Relaxed structures: ZrO2

Films of ZrO2 with (110) faces were cut to different thicknesses. Each has the bulk's composition, and bare surfaces. The in-plane lattice was held at the bulk's, and all atoms relaxed.

The (110) surface of ZrO2 (I41/amd), 4.2 Å film, relaxed in PBEsol (GPAW):
9
Lattice="5.643 0 0 -2.8215 5.311 0 0 0 15.8291" pbc="T T F"
O 1.559 0.691 6.459
O 1.262 4.62 6.459
Zr 1.411 2.655 6.635
Zr 2.821 0 7.915
O 2.821 2.408 7.915
O 0 2.903 7.915
Zr -1.411 2.655 9.194
O 4.084 0.691 9.37
O -1.262 4.62 9.37

The (110) surface of ZrO2 (I41/amd), 5.7 Å film, relaxed in PBEsol (GPAW):
12
Lattice="5.643 0 0 -2.8215 5.311 0 0 0 17.2437" pbc="T T F"
O 1.53 0.757 6.333
O 1.292 4.554 6.333
Zr 1.411 2.655 6.868
Zr 2.821 0 7.63
O 2.863 2.205 8.057
O -0.041 3.106 8.057
O 4.191 0.45 9.187
O -1.37 4.861 9.187
Zr -1.411 2.655 9.614
Zr 0 0 10.376
O -0.119 1.898 10.91
O 2.941 3.413 10.91

The (110) surface of ZrO2 (I41/amd), 7.1 Å film, relaxed in PBEsol (GPAW):
15
Lattice="5.643 0 0 -2.8215 5.311 0 0 0 18.6582" pbc="T T F"
O 1.519 0.69 6.408
O 1.302 4.621 6.408
Zr 1.411 2.655 6.712
Zr 2.821 0 7.775
O 2.858 2.229 7.906
O -0.036 3.082 7.906
O 4.232 0.536 9.329
Zr -1.411 2.655 9.329
O -1.411 4.775 9.329
O -0.036 2.229 10.752
O 2.858 3.082 10.752
Zr 0 0 10.883
Zr 1.411 2.655 11.946
O 1.302 0.69 12.251
O 1.519 4.621 12.251
